Relaxed structures: SrCaZrTiO6

The Ti and Zr atoms of SrCaZrTiO6 were arranged in different patterns on the sites that they share. All patterns used one cell of 20 atoms with 4 of these sites, and the atoms and the lattice relaxed.

SrCaZrTiO6 (P-42c), unstable to distortion according to a learned potential, relaxed in LDA:
{"group": "P-42c", "cell": {"a": 5.464, "c": 8.046}, "sites": [["Ca", "2b", 0, 0.5, 0.75], ["O", "2a", 0, 0, 0.25], ["O", "2c", 0.5, 0.5, 0.25], ["O", "8n", 0.1953, 0.3222, 0.5128], ["Sr", "2d", 0, 0.5, 0.25], ["Ti", "2f", 0.5, 0.5, 0], ["Zr", "2e", 0, 0, 0]]}

SrCaZrTiO6 (P-421m), unstable to distortion according to a learned potential, relaxed in LDA:
{"group": "P-42_1m", "cell": {"a": 5.48, "c": 7.977}, "sites": [["Ca", "2c", 0, 0.5, 0.7677], ["O", "4d", 0, 0, 0.2395], ["O", "4e", 0.1726, 0.3274, 0.5227], ["O", "4e", 0.2087, 0.7087, 0.9934], ["Sr", "2c", 0, 0.5, 0.2384], ["Ti", "2a", 0, 0, 0], ["Zr", "2b", 0, 0, 0.5]]}
